Relaxed structures: TaCr5N6

In TaCr5N6, the spins of the Cr atoms were started parallel, alternating in sign from one plane of Cr to the next, or absent. Indices refer to the conventional cell of the ordered crystal (Cm). On the hexagonal axes of the simpler crystal in which Ta and Cr aren't told apart, (010) is of the type {11-20}. The atoms, the lattice and the sizes of the moments relaxed in each state.

TaCr5N6 (Cm), spins ferromagnetic, relaxed in PBE:
{"group": "Cm", "cell": {"a": 7.081, "b": 2.744, "c": 10.935, "beta": 102.51}, "sites": [["Cr", "2a", 0.0023, 0.5, 0.7558], ["Cr", "2a", 0.164, 0, 0.0747], ["Cr", "2a", 0.1707, 0, 0.5964], ["Cr", "2a", 0.3329, 0.5, 0.9152], ["Cr", "2a", 0.4943, 0, 0.2319], ["N", "2a", 0.0553, 0.5, 0.9422], ["N", "2a", 0.0639, 0.5, 0.46], ["N", "2a", 0.2166, 0, 0.2673], ["N", "2a", 0.2237, 0, 0.7819], ["N", "2a", 0.385, 0.5, 0.1015], ["N", "2a", 0.3929, 0.5, 0.6221], ["Ta", "2a", 0.3316, 0.5, 0.4176]]}

TaCr5N6 (Cm), no spin, relaxed in PBE:
{"group": "Cm", "cell": {"a": 7.087, "b": 2.743, "c": 10.913, "beta": 102.5}, "sites": [["Cr", "2a", 0.0026, 0.5, 0.7557], ["Cr", "2a", 0.164, 0, 0.0748], ["Cr", "2a", 0.1707, 0, 0.5962], ["Cr", "2a", 0.3329, 0.5, 0.9154], ["Cr", "2a", 0.4948, 0, 0.2334], ["N", "2a", 0.0556, 0.5, 0.9425], ["N", "2a", 0.0629, 0.5, 0.4577], ["N", "2a", 0.2166, 0, 0.2673], ["N", "2a", 0.2235, 0, 0.782], ["N", "2a", 0.3855, 0.5, 0.1022], ["N", "2a", 0.3925, 0.5, 0.6218], ["Ta", "2a", 0.3317, 0.5, 0.4176]]}
